Relaxed structures: Si3N4

A uniaxial stress strained Si3N4 along [11-20]. Positive strain is tensile. The atoms and the rest of the lattice relaxed, so that the only stress is the imposed one.

Si3N4 (P63/m), +1.2% uniaxial strain along [11-20], relaxed in PBEsol (Quantum ESPRESSO):
{"group": "P2_1/m", "cell": {"a": 7.621, "b": 2.907, "c": 7.621, "beta": 119.15}, "sites": [["N", "2e", 0.0287, 0.25, 0.7019], ["N", "2e", 0.3027, 0.25, 0.3324], ["N", "2e", 0.331, 0.75, 0.0305], ["N", "2e", 0.3324, 0.75, 0.6674], ["Si", "2e", 0.1734, 0.75, 0.7704], ["Si", "2e", 0.2331, 0.75, 0.4079], ["Si", "2e", 0.4087, 0.25, 0.1751]]}

Si3N4 (P63/m), +2.4% uniaxial strain along [11-20], relaxed in PBEsol (Quantum ESPRESSO):
{"group": "P2_1/m", "cell": {"a": 7.614, "b": 2.904, "c": 7.616, "beta": 118.29}, "sites": [["N", "2e", 0.028, 0.25, 0.7042], ["N", "2e", 0.3048, 0.25, 0.3347], ["N", "2e", 0.3317, 0.75, 0.6681], ["N", "2e", 0.3317, 0.75, 0.0314], ["Si", "2e", 0.1729, 0.75, 0.7731], ["Si", "2e", 0.2335, 0.75, 0.4093], ["Si", "2e", 0.4107, 0.25, 0.1761]]}

Si3N4 (P63/m), +3.6% uniaxial strain along [11-20], relaxed in PBEsol (Quantum ESPRESSO):
{"group": "P2_1/m", "cell": {"a": 7.607, "b": 2.9, "c": 7.611, "beta": 117.44}, "sites": [["N", "2e", 0.0272, 0.25, 0.7063], ["N", "2e", 0.3065, 0.25, 0.3368], ["N", "2e", 0.3311, 0.75, 0.6689], ["N", "2e", 0.3323, 0.75, 0.0322], ["Si", "2e", 0.1724, 0.75, 0.7757], ["Si", "2e", 0.2338, 0.75, 0.4107], ["Si", "2e", 0.4125, 0.25, 0.1769]]}

Si3N4 (P63/m), +3.6% uniaxial strain along [11-20], other dimensions held, relaxed in PBEsol (Quantum ESPRESSO):
{"group": "P2_1/m", "cell": {"a": 7.697, "b": 2.912, "c": 7.697, "beta": 118.23}, "sites": [["N", "2e", 0.029, 0.25, 0.7045], ["N", "2e", 0.3037, 0.25, 0.3347], ["N", "2e", 0.332, 0.75, 0.0322], ["N", "2e", 0.332, 0.75, 0.6682], ["Si", "2e", 0.1745, 0.75, 0.7742], ["Si", "2e", 0.232, 0.75, 0.4094], ["Si", "2e", 0.4106, 0.25, 0.1774]]}
